Relaxed structures: Ca3BN3

Biaxial strain was applied to Ca3BN3 in the (001) plane. Positive strain is tensile. The atoms and the rest of the lattice relaxed, so that the only stress is the imposed one.

Ca3BN3 (P4/mmm), relaxed in PBEsol (Quantum ESPRESSO):
{"group": "P4/mmm", "cell": {"a": 3.519, "c": 8.06}, "sites": [["B", "1b", 0, 0, 0.5], ["Ca", "1a", 0, 0, 0], ["Ca", "2h", 0.5, 0.5, 0.2771], ["N", "1c", 0.5, 0.5, 0], ["N", "2g", 0, 0, 0.3321]]}

Ca3BN3 (P4/mmm), relaxed in PBE+rVV10L (VASP):
{"group": "P4/mmm", "cell": {"a": 3.554, "c": 8.104}, "sites": [["B", "1b", 0, 0, 0.5], ["Ca", "1a", 0, 0, 0], ["Ca", "2h", 0.5, 0.5, 0.2776], ["N", "1c", 0.5, 0.5, 0], ["N", "2g", 0, 0, 0.3328]]}

Ca3BN3 (P4/mmm), relaxed in MS2 (VASP):
{"group": "P4/mmm", "cell": {"a": 3.549, "c": 8.172}, "sites": [["B", "1b", 0, 0, 0.5], ["Ca", "1a", 0, 0, 0], ["Ca", "2h", 0.5, 0.5, 0.2785], ["N", "1c", 0.5, 0.5, 0], ["N", "2g", 0, 0, 0.3353]]}

Ca3BN3 (P4/mmm), relaxed in PBE (CP2K):
{"group": "P4/mmm", "cell": {"a": 3.573, "c": 8.195}, "sites": [["B", "1b", 0, 0, 0.5], ["Ca", "1a", 0, 0, 0], ["Ca", "2h", 0.5, 0.5, 0.2768], ["N", "1c", 0.5, 0.5, 0], ["N", "2g", 0, 0, 0.3347]]}

Ca3BN3 (P4/mmm), -1.2% biaxial strain in the (001) plane, relaxed in PBEsol (Quantum ESPRESSO):
{"group": "P4/mmm", "cell": {"a": 3.477, "c": 8.126}, "sites": [["B", "1b", 0, 0, 0.5], ["Ca", "1a", 0, 0, 0], ["Ca", "2h", 0.5, 0.5, 0.2765], ["N", "1c", 0.5, 0.5, 0], ["N", "2g", 0, 0, 0.3336]]}

Ca3BN3 (P4/mmm), -1.2% biaxial strain in the (001) plane, relaxed in PBE+rVV10L (VASP):
{"group": "P4/mmm", "cell": {"a": 3.511, "c": 8.169}, "sites": [["B", "1b", 0, 0, 0.5], ["Ca", "1a", 0, 0, 0], ["Ca", "2h", 0.5, 0.5, 0.277], ["N", "1c", 0.5, 0.5, 0], ["N", "2g", 0, 0, 0.3343]]}

Ca3BN3 (P4/mmm), -1.2% biaxial strain in the (001) plane, relaxed in MS2 (VASP):
{"group": "P4/mmm", "cell": {"a": 3.506, "c": 8.237}, "sites": [["B", "1b", 0, 0, 0.5], ["Ca", "1a", 0, 0, 0], ["Ca", "2h", 0.5, 0.5, 0.2779], ["N", "1c", 0.5, 0.5, 0], ["N", "2g", 0, 0, 0.3367]]}

Ca3BN3 (P4/mmm), -2.4% biaxial strain in the (001) plane, relaxed in PBEsol (Quantum ESPRESSO):
{"group": "P4/mmm", "cell": {"a": 3.435, "c": 8.196}, "sites": [["B", "1b", 0, 0, 0.5], ["Ca", "1a", 0, 0, 0], ["Ca", "2h", 0.5, 0.5, 0.2758], ["N", "1c", 0.5, 0.5, 0], ["N", "2g", 0, 0, 0.3352]]}

Ca3BN3 (P4/mmm), -2.4% biaxial strain in the (001) plane, relaxed in PBE+rVV10L (VASP):
{"group": "P4/mmm", "cell": {"a": 3.469, "c": 8.239}, "sites": [["B", "1b", 0, 0, 0.5], ["Ca", "1a", 0, 0, 0], ["Ca", "2h", 0.5, 0.5, 0.2764], ["N", "1c", 0.5, 0.5, 0], ["N", "2g", 0, 0, 0.3358]]}

Ca3BN3 (P4/mmm), -2.4% biaxial strain in the (001) plane, relaxed in MS2 (VASP):
{"group": "P4/mmm", "cell": {"a": 3.464, "c": 8.307}, "sites": [["B", "1b", 0, 0, 0.5], ["Ca", "1a", 0, 0, 0], ["Ca", "2h", 0.5, 0.5, 0.2773], ["N", "1c", 0.5, 0.5, 0], ["N", "2g", 0, 0, 0.3383]]}

Ca3BN3 (P4/mmm), -3.6% biaxial strain in the (001) plane, relaxed in PBEsol (Quantum ESPRESSO):
{"group": "P4/mmm", "cell": {"a": 3.392, "c": 8.274}, "sites": [["B", "1b", 0, 0, 0.5], ["Ca", "1a", 0, 0, 0], ["Ca", "2h", 0.5, 0.5, 0.275], ["N", "1c", 0.5, 0.5, 0], ["N", "2g", 0, 0, 0.3369]]}

Ca3BN3 (P4/mmm), -3.6% biaxial strain in the (001) plane, relaxed in PBE+rVV10L (VASP):
{"group": "P4/mmm", "cell": {"a": 3.426, "c": 8.315}, "sites": [["B", "1b", 0, 0, 0.5], ["Ca", "1a", 0, 0, 0], ["Ca", "2h", 0.5, 0.5, 0.2757], ["N", "1c", 0.5, 0.5, 0], ["N", "2g", 0, 0, 0.3375]]}

Ca3BN3 (P4/mmm), -3.6% biaxial strain in the (001) plane, relaxed in MS2 (VASP):
{"group": "P4/mmm", "cell": {"a": 3.421, "c": 8.384}, "sites": [["B", "1b", 0, 0, 0.5], ["Ca", "1a", 0, 0, 0], ["Ca", "2h", 0.5, 0.5, 0.2766], ["N", "1c", 0.5, 0.5, 0], ["N", "2g", 0, 0, 0.3399]]}

Ca3BN3 (P4/mmm), -3.6% biaxial strain in the (001) plane, relaxed in PBE (CP2K):
{"group": "P4/mmm", "cell": {"a": 3.444, "c": 8.406}, "sites": [["B", "1b", 0, 0, 0.5], ["Ca", "1a", 0, 0, 0], ["Ca", "2h", 0.5, 0.5, 0.2752], ["N", "1c", 0.5, 0.5, 0], ["N", "2g", 0, 0, 0.3393]]}

Ca3BN3 (P4/mmm), -3.6% biaxial strain in the (001) plane, other dimensions held, relaxed in PBEsol (Quantum ESPRESSO):
{"group": "P4/mmm", "cell": {"a": 3.392, "c": 8.06}, "sites": [["B", "1b", 0, 0, 0.5], ["Ca", "1a", 0, 0, 0], ["Ca", "2h", 0.5, 0.5, 0.2771], ["N", "1c", 0.5, 0.5, 0], ["N", "2g", 0, 0, 0.333]]}

Ca3BN3 (P4/mmm), -3.6% biaxial strain in the (001) plane, other dimensions held, relaxed in PBE+rVV10L (VASP):
{"group": "P4/mmm", "cell": {"a": 3.426, "c": 8.108}, "sites": [["B", "1b", 0, 0, 0.5], ["Ca", "1a", 0, 0, 0], ["Ca", "2h", 0.5, 0.5, 0.2775], ["N", "1c", 0.5, 0.5, 0], ["N", "2g", 0, 0, 0.3338]]}

Ca3BN3 (P4/mmm), -3.6% biaxial strain in the (001) plane, other dimensions held, relaxed in MS2 (VASP):
{"group": "P4/mmm", "cell": {"a": 3.421, "c": 8.172}, "sites": [["B", "1b", 0, 0, 0.5], ["Ca", "1a", 0, 0, 0], ["Ca", "2h", 0.5, 0.5, 0.2782], ["N", "1c", 0.5, 0.5, 0], ["N", "2g", 0, 0, 0.3362]]}
